Relaxed structures: W3ReS2Se6

In W3ReS2Se6, every Re atom was replaced by Mo or Ta. Each began in the structure of W3ReS2Se6, and the atoms and the lattice relaxed within its symmetry.

W3MoS2Se6 (P3m1), relaxed in PBE+D3(BJ):
{"group": "P3m1", "cell": {"a": 3.245, "c": 25.224}, "sites": [["Mo", "1a", 0, 0, 0.8739], ["S", "1a", 0, 0, 0.189], ["S", "1a", 0, 0, 0.6894], ["Se", "1a", 0, 0, 0.0606], ["Se", "1a", 0, 0, 0.5611], ["Se", "1c", "2/3", "1/3", 0.3065], ["Se", "1c", "2/3", "1/3", 0.441], ["Se", "1c", "2/3", "1/3", 0.807], ["Se", "1c", "2/3", "1/3", 0.9406], ["W", "1a", 0, 0, 0.3738], ["W", "1c", "2/3", "1/3", 0.1283], ["W", "1c", "2/3", "1/3", 0.6288]]}
